Tetragonal HfZrSi2Se8 from first principles

HfZrSi2Se8 was built from ZrSiO4 (I41/a) by replacing O by Se, then replacing 50% of the Zr by Hf in an ordered pattern.

Method
VASP relaxed the cell in HSE06, with PBE PAW potentials (Si, Se, Zr_sv, Hf_pv), a 450 eV cutoff, Gaussian smearing of 0.1 eV, 25% exact exchange screened at 0.2 1/Å, and energies, forces and stresses corrected to twice the k-points along each axis by r2SCAN's change. That geometry also served for v2-sregTM (VASP). A copy was also relaxed with r2SCAN (VASP) and the machine-learned potential PET-OMat-S.

Computing times, on virtual CPUs of a shared AMD EPYC server
Method | k-points | One run
HSE06 (VASP) | 3×3×3 | 8.7 min on 16 CPUs
r2SCAN (VASP) | 6×6×6 | 3.7 min on 4 CPUs
v2-sregTM (VASP) | 6×6×6 | 3.4 min on 2 CPUs
PET-OMat-S | n/a | under 1 s on 1 CPU
One run is the wall time to compute the 12-atom cell from scratch, at fixed geometry with those k-points, plus any analysis of its bands, orbitals and charges, which differs between methods. Semilocal runs correct the energies, forces and stresses of HSE06 (VASP) for a coarse k-mesh, and a single run's time leaves them out.

v2-sregTM is a simplified and regularised form of Tao and Mo's meta-GGA. v2-sregTM typically makes a semiconductor's gap 0.9 eV too narrow. The HSE06 k-mesh is coarse, which can put its gap about 0.05 eV off.

Structure
data_HfZrSi2Se8
_symmetry_space_group_name_H-M 'I-4'
_symmetry_Int_Tables_number 82
_cell_length_a 6.144
_cell_length_b 6.144
_cell_length_c 13.825
_cell_angle_alpha 90
_cell_angle_beta 90
_cell_angle_gamma 90
loop_
_atom_site_label
_atom_site_fract_x
_atom_site_fract_y
_atom_site_fract_z
Se1 0.2308 0.323 0.0863
Se2 0.3213 0.2696 0.3355
Si1 0.5 0 0.25
Si2 0 0 0.5
Hf1 0 0.5 0.25
Zr1 0 0 0

Properties
Property | Method and value
Band gap (eV) | HSE06 gives 0.48, r2SCAN gives 0.13, v2-sregTM gives 0.07
Formation energy (eV/atom) | HSE06 gives −0.774, r2SCAN gives −0.785, PET-OMat-S gives −0.661
Volume per atom (Å³) | HSE06 gives 21.75, r2SCAN gives 22.11, PET-OMat-S gives 22.46
Bulk modulus (GPa) | PET-OMat-S gives 77

In HSE06 the valence edge is mainly Se p.

Stability
At 0 K, PET-OMat-S finds no imaginary vibration in a supercell of 48 atoms.